Relaxed structures: Ti3Ru3IrPt2Sn3

A uniaxial stress strained Ti3Ru3IrPt2Sn3 along [100]. Positive strain is tensile. Indices refer to the conventional cell of the ordered crystal (Imm2). On the tetragonal axes of the simpler crystal in which Pt and Ir aren't told apart, [100] is of the type <100>. The atoms and the rest of the lattice relaxed, so that the only stress is the imposed one.

Ti3Ru3IrPt2Sn3 (Imm2), relaxed in HSEsol:
{"group": "Imm2", "cell": {"a": 4.115, "b": 12.328, "c": 7.218}, "sites": [["Ir", "2a", 0, 0, 0.251], ["Pt", "4d", 0, 0.3356, 0.2496], ["Ru", "2a", 0, 0, 0.7523], ["Ru", "4d", 0, 0.331, 0.749], ["Sn", "2b", 0, 0.5, 0.5054], ["Sn", "4d", 0, 0.1665, 0.4973], ["Ti", "2b", 0, 0.5, 0.9902], ["Ti", "4d", 0, 0.1651, 0.0046]]}

Ti3Ru3IrPt2Sn3 (Imm2), +0.75% uniaxial strain along [100], relaxed in r2SCAN:
{"group": "Imm2", "cell": {"a": 4.185, "b": 12.395, "c": 7.317}, "sites": [["Ir", "2a", 0, 0, 0.2509], ["Pt", "4d", 0, 0.3356, 0.2492], ["Ru", "2a", 0, 0, 0.7546], ["Ru", "4d", 0, 0.331, 0.7496], ["Sn", "2b", 0, 0.5, 0.5057], ["Sn", "4d", 0, 0.1664, 0.4977], ["Ti", "2b", 0, 0.5, 0.9881], ["Ti", "4d", 0, 0.1652, 0.0038]]}

Ti3Ru3IrPt2Sn3 (Imm2), +0.75% uniaxial strain along [100], relaxed in PBEsol:
{"group": "Imm2", "cell": {"a": 4.152, "b": 12.293, "c": 7.321}, "sites": [["Ir", "2a", 0, 0, 0.251], ["Pt", "4d", 0, 0.3356, 0.2491], ["Ru", "2a", 0, 0, 0.7547], ["Ru", "4d", 0, 0.3311, 0.7498], ["Sn", "2b", 0, 0.5, 0.5054], ["Sn", "4d", 0, 0.1664, 0.4981], ["Ti", "2b", 0, 0.5, 0.9873], ["Ti", "4d", 0, 0.1651, 0.0038]]}

Ti3Ru3IrPt2Sn3 (Imm2), +1.5% uniaxial strain along [100], relaxed in r2SCAN:
{"group": "Imm2", "cell": {"a": 4.216, "b": 12.347, "c": 7.308}, "sites": [["Ir", "2b", 0, 0.5, 0.7498], ["Pt", "4d", 0, 0.1643, 0.7508], ["Ru", "2b", 0, 0.5, 0.2442], ["Ru", "4d", 0, 0.1691, 0.2498], ["Sn", "2a", 0, 0, 0.4939], ["Sn", "4d", 0, 0.3338, 0.5021], ["Ti", "2a", 0, 0, 0.0129], ["Ti", "4d", 0, 0.3347, 0.997]]}

Ti3Ru3IrPt2Sn3 (Imm2), +1.5% uniaxial strain along [100], relaxed in PBEsol:
{"group": "Imm2", "cell": {"a": 4.183, "b": 12.241, "c": 7.312}, "sites": [["Ir", "2a", 0, 0, 0.2504], ["Pt", "4d", 0, 0.3357, 0.2491], ["Ru", "2a", 0, 0, 0.7561], ["Ru", "4d", 0, 0.3309, 0.7506], ["Sn", "2b", 0, 0.5, 0.5059], ["Sn", "4d", 0, 0.1663, 0.4983], ["Ti", "2b", 0, 0.5, 0.9861], ["Ti", "4d", 0, 0.1652, 0.0027]]}

Ti3Ru3IrPt2Sn3 (Imm2), +2.25% uniaxial strain along [100], relaxed in r2SCAN:
{"group": "Imm2", "cell": {"a": 4.248, "b": 12.298, "c": 7.3}, "sites": [["Ir", "2a", 0, 0, 0.2495], ["Pt", "4d", 0, 0.3357, 0.2493], ["Ru", "2a", 0, 0, 0.7571], ["Ru", "4d", 0, 0.3308, 0.7508], ["Sn", "2b", 0, 0.5, 0.5065], ["Sn", "4d", 0, 0.166, 0.4981], ["Ti", "2b", 0, 0.5, 0.9862], ["Ti", "4d", 0, 0.1654, 0.0022]]}

Ti3Ru3IrPt2Sn3 (Imm2), +2.25% uniaxial strain along [100], relaxed in PBEsol:
{"group": "Imm2", "cell": {"a": 4.214, "b": 12.19, "c": 7.305}, "sites": [["Ir", "2b", 0, 0.5, 0.7503], ["Pt", "4d", 0, 0.1643, 0.7509], ["Ru", "2b", 0, 0.5, 0.2425], ["Ru", "4d", 0, 0.1692, 0.2487], ["Sn", "2a", 0, 0, 0.4936], ["Sn", "4d", 0, 0.334, 0.5014], ["Ti", "2a", 0, 0, 0.015], ["Ti", "4d", 0, 0.3346, 0.9983]]}

Ti3Ru3IrPt2Sn3 (Imm2), +2.25% uniaxial strain along [100], relaxed in HSEsol:
{"group": "Imm2", "cell": {"a": 4.207, "b": 12.199, "c": 7.188}, "sites": [["Ir", "2a", 0, 0, 0.2489], ["Pt", "4d", 0, 0.3357, 0.25], ["Ru", "2a", 0, 0, 0.7555], ["Ru", "4d", 0, 0.3307, 0.7502], ["Sn", "2b", 0, 0.5, 0.5064], ["Sn", "4d", 0, 0.1659, 0.4978], ["Ti", "2b", 0, 0.5, 0.9879], ["Ti", "4d", 0, 0.1656, 0.0027]]}

Ti3Ru3IrPt2Sn3 (Imm2), +2.25% uniaxial strain along [100], other dimensions held, relaxed in r2SCAN:
{"group": "Imm2", "cell": {"a": 4.248, "b": 12.444, "c": 7.328}, "sites": [["Ir", "2b", 0, 0.5, 0.7497], ["Pt", "4d", 0, 0.1644, 0.7508], ["Ru", "2b", 0, 0.5, 0.2434], ["Ru", "4d", 0, 0.169, 0.2499], ["Sn", "2a", 0, 0, 0.4939], ["Sn", "4d", 0, 0.3338, 0.5021], ["Ti", "2a", 0, 0, 0.0137], ["Ti", "4d", 0, 0.3349, 0.9969]]}

Ti3Ru3IrPt2Sn3 (Imm2), +2.25% uniaxial strain along [100], other dimensions held, relaxed in PBEsol:
{"group": "Imm2", "cell": {"a": 4.214, "b": 12.344, "c": 7.332}, "sites": [["Ir", "2a", 0, 0, 0.2506], ["Pt", "4d", 0, 0.3356, 0.249], ["Ru", "2a", 0, 0, 0.7572], ["Ru", "4d", 0, 0.3311, 0.7506], ["Sn", "2b", 0, 0.5, 0.5059], ["Sn", "4d", 0, 0.1662, 0.4984], ["Ti", "2b", 0, 0.5, 0.9849], ["Ti", "4d", 0, 0.1651, 0.0027]]}
